Relaxed structures: TaNbC2

Shear strain was applied to TaNbC2 between [11-20] and [1-100]. The strain is the decrease of the right angle between them, in hundredths of a radian. Only the atoms relaxed in the strained cells.

TaNbC2 (P-6m2), +1.5% shear strain between [11-20] and [1-100], relaxed in PBEsol (Quantum ESPRESSO):
{"group": "Pm", "cell": {"a": 3.006, "b": 5.712, "c": 3.026, "beta": 119.35}, "sites": [["C", "2c", 0.3333, 0.2512, 0.6678], ["Nb", "1a", 0.6667, 0, 0.3322], ["Ta", "1b", 0.6667, 0.5, 0.3322]]}

TaNbC2 (P-6m2), +3% shear strain between [11-20] and [1-100], relaxed in PBEsol (Quantum ESPRESSO):
{"group": "Pm", "cell": {"a": 2.987, "b": 5.712, "c": 3.026, "beta": 118.71}, "sites": [["C", "2c", 0.3333, 0.2512, 0.669], ["Nb", "1a", 0.6667, 0, 0.3311], ["Ta", "1b", 0.6667, 0.5, 0.331]]}

TaNbC2 (P-6m2), +4.5% shear strain between [11-20] and [1-100], relaxed in PBEsol (Quantum ESPRESSO):
{"group": "Pm", "cell": {"a": 2.967, "b": 5.712, "c": 3.027, "beta": 118.05}, "sites": [["C", "2c", 0.3332, 0.2511, 0.6701], ["Nb", "1a", 0.667, 0, 0.3299], ["Ta", "1b", 0.6667, 0.5, 0.3299]]}
